Relaxed structures: TaNbMo2C2

The Nb and Mo atoms of TaNbMo2C2 were arranged in different patterns on the sites that they share. All patterns used one cell of 12 atoms with 6 of these sites, and the atoms and the lattice relaxed.

TaNbMo2C2 (P3m1), P3m1 order with 40% unlike pairs, relaxed in LDA (VASP):
{"group": "P3m1", "cell": {"a": 3.067, "c": 9.423}, "sites": [["C", "1c", "2/3", "1/3", 0.4958], ["C", "1c", "2/3", "1/3", 0.9972], ["Mo", "1b", "1/3", "2/3", 0.376], ["Mo", "1b", "1/3", "2/3", 0.8768], ["Nb", "1a", 0, 0, 0.6265], ["Ta", "1a", 0, 0, 0.1277]]}

TaNbMo2C2 (P3m1), P3m1 order with 20% unlike pairs, relaxed in LDA (VASP):
{"group": "P3m1", "cell": {"a": 3.061, "c": 18.934}, "sites": [["C", "1c", "2/3", "1/3", 0.0025], ["C", "1c", "2/3", "1/3", 0.2527], ["C", "1c", "2/3", "1/3", 0.5011], ["C", "1c", "2/3", "1/3", 0.7433], ["Mo", "1a", 0, 0, 0.3133], ["Mo", "1a", 0, 0, 0.5613], ["Mo", "1b", "1/3", "2/3", 0.1925], ["Mo", "1b", "1/3", "2/3", 0.683], ["Nb", "1a", 0, 0, 0.0684], ["Nb", "1a", 0, 0, 0.8079], ["Ta", "1b", "1/3", "2/3", 0.4363], ["Ta", "1b", "1/3", "2/3", 0.9376]]}

TaNbMo2C2 (P3m1), P3m1 order with 10% unlike pairs, relaxed in LDA (VASP):
{"group": "P3m1", "cell": {"a": 3.062, "c": 18.93}, "sites": [["C", "1b", "1/3", "2/3", 0.2561], ["C", "1b", "1/3", "2/3", 0.5048], ["C", "1b", "1/3", "2/3", 0.7469], ["C", "1b", "1/3", "2/3", 0.9954], ["Mo", "1a", 0, 0, 0.6862], ["Mo", "1c", "2/3", "1/3", 0.3161], ["Mo", "1c", "2/3", "1/3", 0.5654], ["Mo", "1c", "2/3", "1/3", 0.8066], ["Nb", "1a", 0, 0, 0.1911], ["Nb", "1c", "2/3", "1/3", 0.061], ["Ta", "1a", 0, 0, 0.4404], ["Ta", "1a", 0, 0, 0.9301]]}
